Relaxed structures: TeSe2

Sheets with different numbers of (100) layers were taken from layered TeSe2, stacked as in the bulk. Each sheet stands free in vacuum, and its atoms and in-plane lattice relaxed.

TeSe2 (C2/m), relaxed in r2SCAN+D3(BJ) (our DFT code):
{"group": "C2/m", "cell": {"a": 8.041, "b": 3.944, "c": 5.336, "beta": 92.31}, "sites": [["Se", "4i", 0.1089, 0.5, 0.6603], ["Te", "2a", 0, 0, 0]]}

TeSe2 (C2/m), relaxed in rVV10 (our DFT code):
{"group": "C2/m", "cell": {"a": 7.707, "b": 4.057, "c": 5.49, "beta": 91.91}, "sites": [["Se", "4i", 0.1175, 0.5, 0.6627], ["Te", "2a", 0, 0, 0]]}

TeSe2 (C2/m), relaxed in HSE06+D3 (VASP) (doubtful: it relaxed to a cell whose proportions differ from the given one's by over 8%):
{"group": "C2/m", "cell": {"a": 8.661, "b": 3.922, "c": 5.2, "beta": 92.86}, "sites": [["Se", "4i", 0.1017, 0.5, 0.6599], ["Te", "2a", 0, 0, 0]]}

A sheet of TeSe2 (C2/m), 1 layer, relaxed in r2SCAN+D3(BJ) (our DFT code):
3
Lattice="5.1502 0 0 0 3.93 0 0 0 14.8087" pbc="T T F"
Se 1.813 1.965 6.503
Te 0 0 7.404
Se 3.337 1.965 8.306

A sheet of TeSe2 (C2/m), 1 layer, relaxed in rVV10 (our DFT code):
3
Lattice="5.2321 0 0 0 4.0054 0 0 0 14.8087" pbc="T T F"
Se 1.837 2.003 6.482
Te 0 0 7.404
Se 3.395 2.003 8.327

A sheet of TeSe2 (C2/m), 1 layer, relaxed in HSE06+D3 (VASP):
3
Lattice="5.107 0 0 0 3.92 0 0 0 14.8087" pbc="T T F"
Se 1.791 1.96 6.51
Te 0 0 7.404
Se 3.316 1.96 8.299

A sheet of TeSe2 (C2/m), 2 layers, relaxed in r2SCAN+D3(BJ) (our DFT code):
6
Lattice="5.1968 0 0 0 3.9353 0 0 0 18.6618" pbc="T T F"
Se 1.892 1.968 6.315
Te 0.061 0 7.229
Se 3.442 1.968 8.115
Se 1.637 0 10.547
Te 5.017 1.968 11.433
Se 3.187 0 12.347

A sheet of TeSe2 (C2/m), 2 layers, relaxed in rVV10 (our DFT code):
6
Lattice="5.3263 0 0 0 4.0266 0 0 0 18.6618" pbc="T T F"
Se 1.919 2.013 6.409
Te 0.054 0 7.329
Se 3.535 2.013 8.252
Se 1.67 0 10.41
Te 5.151 2.013 11.333
Se 3.286 0 12.253

A sheet of TeSe2 (C2/m), 2 layers, relaxed in HSE06+D3 (VASP):
6
Lattice="5.1288 0 0 0 3.9204 0 0 0 18.6618" pbc="T T F"
Se 1.861 1.96 6.184
Te 0.059 0 7.091
Se 3.395 1.96 7.97
Se 1.617 0 10.692
Te 4.953 1.96 11.571
Se 3.151 0 12.477

A sheet of TeSe2 (C2/m), 3 layers, relaxed in r2SCAN+D3(BJ) (our DFT code):
9
Lattice="5.2329 0 0 0 3.9372 0 0 0 22.5149" pbc="T T F"
Se 1.933 1.969 6.197
Te 0.094 0 7.098
Se 3.506 1.969 7.979
Se 1.711 0 10.358
Te 5.114 1.969 11.257
Se 3.284 0 12.156
Se 1.488 1.969 14.535
Te 4.901 0 15.417
Se 3.061 1.969 16.318

A sheet of TeSe2 (C2/m), 3 layers, relaxed in rVV10 (our DFT code):
9
Lattice="5.3762 0 0 0 4.0328 0 0 0 22.5149" pbc="T T F"
Se 1.946 2.016 6.387
Te 0.073 0 7.29
Se 3.594 2.016 8.208
Se 1.743 0 10.328
Te 5.254 2.016 11.257
Se 3.388 0 12.186
Se 1.537 2.016 14.307
Te 5.059 0 15.225
Se 3.186 2.016 16.128

A sheet of TeSe2 (C2/m), 3 layers, relaxed in HSE06+D3 (VASP):
9
Lattice="5.1431 0 0 0 3.9203 0 0 0 22.5149" pbc="T T F"
Se 1.928 1.96 5.904
Te 0.121 0 6.807
Se 3.469 1.96 7.684
Se 1.684 0 10.365
Te 5.026 1.96 11.257
Se 3.225 0 12.15
Se 1.44 1.96 14.831
Te 4.788 0 15.708
Se 2.981 1.96 16.61

A sheet of TeSe2 (C2/m), 4 layers, relaxed in r2SCAN+D3(BJ) (our DFT code):
12
Lattice="5.2551 0 0 0 3.9387 0 0 0 26.368" pbc="T T F"
Se 1.962 1.969 6.097
Te 0.118 0 6.993
Se 3.549 1.969 7.871
Se 1.751 0 10.23
Te 5.172 1.969 11.122
Se 3.34 0 12.017
Se 1.556 1.969 14.351
Te 4.98 0 15.246
Se 3.145 1.969 16.138
Se 1.348 0 18.497
Te 4.779 1.969 19.375
Se 2.934 0 20.271

A sheet of TeSe2 (C2/m), 4 layers, relaxed in rVV10 (our DFT code):
12
Lattice="5.4034 0 0 0 4.0379 0 0 0 26.368" pbc="T T F"
Se 1.953 2.019 6.373
Te 0.075 0 7.267
Se 3.619 2.019 8.181
Se 1.764 0 10.289
Te 5.299 2.019 11.21
Se 3.43 0 12.133
Se 1.604 2.019 14.235
Te 5.139 0 15.158
Se 3.271 2.019 16.079
Se 1.416 0 18.187
Te 4.959 2.019 19.101
Se 3.081 0 19.995

A sheet of TeSe2 (C2/m), 4 layers, relaxed in HSE06+D3 (VASP):
12
Lattice="5.1532 0 0 0 3.9208 0 0 0 26.368" pbc="T T F"
Se 1.966 1.96 5.635
Te 0.158 0 6.535
Se 3.514 1.96 7.41
Se 1.74 0 10.09
Te 5.089 1.96 10.979
Se 3.287 0 11.869
Se 1.514 1.96 14.499
Te 4.865 0 15.389
Se 3.061 1.96 16.278
Se 1.287 0 18.958
Te 4.644 1.96 19.833
Se 2.835 0 20.734
